YTiZrIr2 (I-4m2)

This crystal was modelled from YTiNbIr2 (I-4m2) by replacing Nb by Zr.

How was it computed?
We optimised the atoms and lattice with plane-wave r2SCAN in our DFT code, keeping the symmetry. For comparison we relaxed it with the hybrid HSE06 (our DFT code), PBEsol (our DFT code) and the machine-learned potential PET-OMAD-S.

Computing times, on virtual CPUs of a shared AMD EPYC server
Method | k-points | One run
r2SCAN (our DFT code) | 9×9×9 | 59 s on 1 CPU
r2SCAN (VASP) | 9×9×9 | not given
PBEsol (our DFT code) | 9×9×9 | 40 s on 1 CPU
LAK (VASP) | 9×9×9 | not given
TM (VASP) | 9×9×9 | not given
HSE06 (our DFT code) | 7×7×7 | 2.1 min on 4 CPUs
HSE03 (our DFT code) | 7×7×7 | 1.8 min on 4 CPUs
PET-OMAD-S | n/a | under 1 s on 1 CPU
One run is the wall time to compute the 5-atom cell from scratch, at fixed geometry with those k-points, plus any analysis of its bands, orbitals and charges, which differs between methods.

HSE06 tends to make a metal's bands too wide and its moments too large, so a GGA is often nearer to measurement. The density of states is a broadened average over interpolated bands, and can be 20% or more from the value at the Fermi level itself.

Where are the atoms?
data_YTiZrIr2
_symmetry_space_group_name_H-M 'I-4m2'
_symmetry_Int_Tables_number 119
_cell_length_a 4.362
_cell_length_b 4.362
_cell_length_c 10.867
_cell_angle_alpha 90
_cell_angle_beta 90
_cell_angle_gamma 90
loop_
_atom_site_label
_atom_site_fract_x
_atom_site_fract_y
_atom_site_fract_z
Ti1 0.5 0 0.25
Y1 0 0 0
Zr1 0 0.5 0.25
Ir1 0 0 0.3834

What does the calculation predict?
Property | r2SCAN | HSE06 | PBEsol | PET-OMAD-S
Formation energy (eV/atom) | −0.851 | −0.883 | −0.715 | −0.700
Volume per atom (Å³) | 20.68 | 20.55 | 20.20 | 20.16
Bulk modulus (GPa) | n/a | 151 | 149 | 140
Density of states at E_F (states/eV per atom) | 0.81 | 0.67 | 0.86 | n/a
Shear modulus (GPa) | n/a | n/a | 34 | 29
Debye temperature from elasticity (K) | n/a | n/a | 226 | 212
Highest phonon at Γ (cm⁻¹) | n/a | 278 | 276 | 277

It has no band gap in r2SCAN. It has none in HSE06 or HSE03 either.

What is known of its stability?
At 0 K, PBEsol finds no imaginary vibration at the zone centre.